Relaxed structures: GeBi4S7

In GeBi4S7, one Bi atom in 12 (site 2 of 4) was replaced by As or Sb. All runs used one cell of 36 atoms, in which the atoms and the lattice relaxed.

GeBi4S7 (Cm), relaxed in r2SCAN+rVV10+SOC:
{"group": "Cm", "cell": {"a": 12.946, "b": 3.954, "c": 12.127, "beta": 105.27}, "sites": [["Bi", "2a", 0.0054, 0, 0.985], ["Bi", "2a", 0.1987, 0.5, 0.8365], ["Bi", "2a", 0.3457, 0, 0.2442], ["Bi", "2a", 0.3574, 0.5, 0.5612], ["Ge", "2a", 0.1052, 0, 0.4129], ["S", "2a", 0.0411, 0, 0.7759], ["S", "2a", 0.1608, 0.5, 0.042], ["S", "2a", 0.2232, 0.5, 0.349], ["S", "2a", 0.2468, 0, 0.6305], ["S", "2a", 0.3431, 0, 0.9567], ["S", "2a", 0.4773, 0, 0.4559], ["S", "2a", 0.4801, 0.5, 0.2144]]}

As substituting for Bi (site 2 of 4) in GeBi4S7 (Cm), 1 in 12, relaxed in r2SCAN+rVV10:
36
Lattice="-6.5284 -5.9326 0.1695 6.5284 -5.9326 -0.1695 -2.7599 0 11.5149" pbc="T T T"
S 1.926 -5.933 0.434
S 1.932 -9.841 0.475
S 1.932 -2.024 0.475
S -0.875 -7.893 2.449
S 5.631 -5.933 2.368
S -0.875 -3.972 2.449
Bi -2.72 -5.933 2.747
Bi -2.711 -9.937 2.816
Bi -2.711 -1.928 2.816
S 2.1 -5.933 3.989
S -4.658 -7.855 4.157
S -4.658 -4.01 4.157
Ge 0.134 -8.011 4.709
Ge 0.134 -3.854 4.709
Ge -6.131 -5.933 5.13
S -1.581 -9.757 5.271
S -1.685 -5.933 5.266
S -1.581 -2.108 5.271
As 2.915 -5.933 6.227
Bi -3.298 -7.968 6.503
Bi -3.298 -3.897 6.503
S 1.681 -7.624 7.156
S 1.681 -4.241 7.156
S -5.005 -5.933 7.427
S -1.505 -7.915 8.825
S -1.505 -3.95 8.825
S -8.112 -5.933 9.073
Bi 0.382 -5.933 9.5
Bi -6.306 -7.825 9.723
Bi -6.306 -4.041 9.723
S -4.676 -9.912 11.087
S -4.744 -5.933 11.148
S -4.676 -1.953 11.087
Bi -2.644 -7.903 11.3
Bi -2.644 -3.962 11.3
Bi -9.25 -5.933 11.577

As substituting for Bi (site 2 of 4) in GeBi4S7 (Cm), 1 in 12, relaxed in rVV10:
36
Lattice="-6.6353 -6.0227 0.1713 6.6353 -6.0227 -0.1713 -2.8059 0 11.6088" pbc="T T T"
S 1.951 -10.008 0.484
S 1.945 -6.023 0.459
S 1.951 -2.038 0.484
S 5.735 -6.023 2.382
S -0.896 -8.009 2.473
S -0.896 -4.036 2.473
Bi -2.779 -6.023 2.716
Bi -2.754 -10.074 2.793
Bi -2.754 -1.971 2.793
S 2.114 -6.023 4.024
S -4.712 -8.006 4.167
S -4.712 -4.04 4.167
Ge 0.194 -8.133 4.792
Ge 0.194 -3.913 4.792
Ge -6.272 -6.023 5.18
S -1.605 -9.948 5.334
S -1.718 -6.023 5.32
S -1.605 -2.097 5.334
As 2.987 -6.023 6.288
Bi -3.325 -8.08 6.554
Bi -3.325 -3.965 6.554
S 1.703 -7.753 7.24
S 1.703 -4.292 7.24
S -5.073 -6.023 7.527
S -1.523 -8.033 8.879
S -1.523 -4.012 8.879
S -8.256 -6.023 9.098
Bi 0.375 -6.023 9.553
Bi -6.418 -7.944 9.766
Bi -6.418 -4.101 9.766
S -4.782 -10.051 11.207
S -4.782 -1.995 11.207
S -4.829 -6.023 11.253
Bi -2.704 -8.023 11.411
Bi -2.704 -4.022 11.411
Bi -9.411 -6.023 11.662

Sb substituting for Bi (site 2 of 4) in GeBi4S7 (Cm), 1 in 12, relaxed in r2SCAN+rVV10:
36
Lattice="-6.5072 -5.9384 0.1819 6.5072 -5.9384 -0.1819 -2.7696 0 11.6258" pbc="T T T"
S 1.929 -5.938 0.428
S 1.935 -9.865 0.471
S 1.935 -2.012 0.471
S 5.618 -5.938 2.365
S -0.873 -7.898 2.472
S -0.873 -3.979 2.472
Bi -2.705 -9.932 2.82
Bi -2.735 -5.938 2.823
Bi -2.705 -1.944 2.82
S 2.091 -5.938 3.954
S -4.609 -7.837 4.187
S -4.609 -4.04 4.187
Ge 0.116 -7.971 4.738
Ge 0.116 -3.906 4.738
Ge -6.123 -5.938 5.099
S -1.586 -9.751 5.287
S -1.616 -5.938 5.298
S -1.586 -2.125 5.287
Sb 3.051 -5.938 6.326
Bi -3.338 -7.952 6.579
Bi -3.338 -3.924 6.579
S 1.591 -7.774 7.251
S 1.591 -4.103 7.251
S -5.01 -5.938 7.477
S -1.55 -7.921 8.95
S -1.55 -3.956 8.95
S -8.093 -5.938 9.208
Bi 0.318 -5.938 9.615
Bi -6.279 -7.866 9.84
Bi -6.279 -4.011 9.84
S -4.691 -9.916 11.216
S -4.727 -5.938 11.231
S -4.691 -1.961 11.216
Bi -2.667 -7.914 11.433
Bi -2.667 -3.963 11.433
Bi -9.219 -5.938 11.704

Sb substituting for Bi (site 2 of 4) in GeBi4S7 (Cm), 1 in 12, relaxed in rVV10:
36
Lattice="-6.6211 -6.0242 0.1796 6.6211 -6.0242 -0.1796 -2.8122 0 11.6874" pbc="T T T"
S 1.943 -6.024 0.446
S 1.951 -10.018 0.474
S 1.951 -2.03 0.474
S 5.724 -6.024 2.368
S -0.886 -8.019 2.494
S -0.886 -4.03 2.494
Bi -2.745 -10.058 2.784
Bi -2.745 -6.024 2.759
Bi -2.745 -1.99 2.784
S 2.053 -6.024 3.991
S -4.689 -8.009 4.19
S -4.689 -4.039 4.19
Ge 0.243 -8.105 4.851
Ge 0.243 -3.943 4.851
Ge -6.27 -6.024 5.148
S -1.628 -9.972 5.345
S -1.68 -6.024 5.347
S -1.628 -2.076 5.345
Sb 3.13 -6.024 6.372
Bi -3.346 -8.049 6.602
Bi -3.346 -3.999 6.602
S 1.595 -7.916 7.315
S 1.595 -4.133 7.315
S -5.077 -6.024 7.556
S -1.566 -8.036 8.967
S -1.566 -4.012 8.967
S -8.227 -6.024 9.191
Bi 0.313 -6.024 9.629
Bi -6.383 -7.988 9.84
Bi -6.383 -4.06 9.84
S -4.8 -10.053 11.298
S -4.827 -6.024 11.318
S -4.8 -1.995 11.298
Bi -2.726 -8.029 11.508
Bi -2.726 -4.019 11.508
Bi -9.378 -6.024 11.744

Sb substituting for Bi (site 2 of 4) in GeBi4S7 (Cm), 1 in 12, relaxed in r2SCAN+rVV10+SOC:
36
Lattice="-6.503 -5.9418 0.1901 6.503 -5.9418 -0.1901 -2.7798 0 11.7201" pbc="T T T"
S 1.932 -5.942 0.418
S 1.949 -9.86 0.458
S 1.949 -2.024 0.458
S 5.632 -5.942 2.378
S -0.848 -7.908 2.497
S -0.848 -3.975 2.497
Bi -2.681 -9.934 2.899
Bi -2.688 -5.942 2.868
Bi -2.681 -1.95 2.899
S 2.062 -5.942 4.005
S -4.626 -7.844 4.226
S -4.626 -4.039 4.226
Ge 0.122 -7.965 4.773
Ge 0.122 -3.919 4.773
Ge -6.145 -5.942 5.111
S -1.58 -9.765 5.345
S -1.598 -5.942 5.338
S -1.58 -2.119 5.345
Sb 3.022 -5.942 6.376
Bi -3.382 -7.953 6.628
Bi -3.382 -3.93 6.628
S 1.555 -7.78 7.286
S 1.555 -4.104 7.286
S -5.048 -5.942 7.515
S -1.578 -7.928 9.03
S -1.578 -3.956 9.03
S -8.113 -5.942 9.296
Bi 0.31 -5.942 9.716
Bi -6.281 -7.873 9.937
Bi -6.281 -4.01 9.937
S -4.696 -9.931 11.298
S -4.742 -5.942 11.32
S -4.696 -1.952 11.298
Bi -2.664 -7.92 11.496
Bi -2.664 -3.964 11.496
Bi -9.216 -5.942 11.785
